Relaxed structures: TlGeN2

Hydrostatic pressure was applied to TlGeN2. The atoms and the lattice relaxed at each pressure.

TlGeN2 (P63/mmc), unstable to distortion according to a learned potential, relaxed in PBEsol (VASP):
{"group": "P6_3/mmc", "cell": {"a": 3.583, "c": 11.788}, "sites": [["Ge", "2d", "1/3", "2/3", 0.75], ["N", "4f", "1/3", "2/3", 0.6018], ["Tl", "2a", 0, 0, 0]]}

TlGeN2 (P63/mmc), at 1.5 GPa, relaxed in PBEsol (VASP):
{"group": "P6_3/mmc", "cell": {"a": 3.531, "c": 11.767}, "sites": [["Ge", "2d", "1/3", "2/3", 0.75], ["N", "4f", "1/3", "2/3", 0.6013], ["Tl", "2a", 0, 0, 0]]}

TlGeN2 (P63/mmc), at 3 GPa, relaxed in PBEsol (VASP):
{"group": "P6_3/mmc", "cell": {"a": 3.496, "c": 11.754}, "sites": [["Ge", "2d", "1/3", "2/3", 0.75], ["N", "4f", "1/3", "2/3", 0.6012], ["Tl", "2a", 0, 0, 0]]}

TlGeN2 (P63/mmc), at 6 GPa, relaxed in PBEsol (VASP):
{"group": "P6_3/mmc", "cell": {"a": 3.441, "c": 11.737}, "sites": [["Ge", "2d", "1/3", "2/3", 0.75], ["N", "4f", "1/3", "2/3", 0.6012], ["Tl", "2a", 0, 0, 0]]}
